Relaxed structures: InAl2N2As

One point defect at a time was put into InAl2N2As: Al vacancy (site 1 of 4); N-on-As antisite (next to 3 Al and 1 In). The perfect cell has 36 atoms. Its lattice was held, and the atoms relaxed.

A neutral N-on-As antisite (next to 3 Al and 1 In) in InAl2N2As (Cm), 36-atom cell, relaxed in r2SCAN:
36
Lattice="6.5042 5.2683 -0.076 -6.5042 5.2683 0.076 -2.1935 0 8.2364" pbc="T T T"
In 3.499 3.506 0.324
In 3.499 7.03 0.324
In -2.944 5.268 0.364
Al 0.553 5.268 0.548
Al 0.552 1.534 0.685
Al 0.552 9.002 0.685
N -6.015 5.268 1.92
As 0.334 3.453 2.041
As 0.334 7.084 2.041
N -2.666 1.693 2.629
N -2.883 5.268 2.59
N -2.666 8.843 2.629
In 5.091 5.268 3.17
Al -4.633 5.268 3.251
In -1.8 3.551 3.476
Al 2.211 3.576 3.463
In -1.8 6.986 3.476
Al 2.211 6.961 3.463
As -4.767 3.545 4.988
As 1.73 5.268 5.026
As -4.767 6.991 4.988
N -1.306 3.514 5.71
N -7.76 5.268 5.707
N -1.306 7.023 5.71
Al -0.422 1.758 6.124
Al -0.438 5.268 6.122
Al -0.422 8.778 6.124
Al 3.566 5.268 6.523
Al -2.959 3.494 6.657
Al -2.959 7.043 6.657
N -3.065 1.699 7.62
N -3.095 5.268 7.566
N -3.065 8.838 7.62
N 0.075 5.268 7.957
N -6.447 3.554 8.059
N -6.447 6.983 8.059

A neutral N-on-As antisite (next to 3 Al and 1 In) in InAl2N2As (Cm), 36-atom cell, relaxed in PBEsol:
36
Lattice="6.5382 5.2203 -0.0817 -6.5382 5.2203 0.0817 -2.2119 0 8.2543" pbc="T T T"
In 3.52 3.472 0.316
In 3.52 6.968 0.316
In -2.959 5.22 0.363
Al 0.562 5.22 0.549
Al 0.558 1.525 0.681
Al 0.558 8.916 0.681
N -6.053 5.22 1.93
As 0.334 3.423 2.071
As 0.334 7.018 2.071
N -2.666 1.676 2.622
N -2.9 5.22 2.591
N -2.666 8.764 2.622
Al -4.66 5.22 3.237
In 5.138 5.22 3.165
Al 2.244 3.552 3.448
Al 2.244 6.889 3.448
In -1.811 3.521 3.487
In -1.811 6.92 3.487
As -4.804 3.517 5.017
As -4.804 6.924 5.017
As 1.724 5.22 5.055
N -1.332 3.482 5.715
N -7.814 5.22 5.718
N -1.332 6.958 5.715
Al -0.446 1.742 6.137
Al -0.467 5.22 6.134
Al -0.446 8.699 6.137
Al 3.585 5.22 6.539
Al -2.983 3.459 6.685
Al -2.983 6.981 6.685
N -3.089 1.689 7.642
N -3.123 5.22 7.594
N -3.089 8.751 7.642
N 0.069 5.22 7.969
N -6.489 3.52 8.078
N -6.489 6.921 8.078
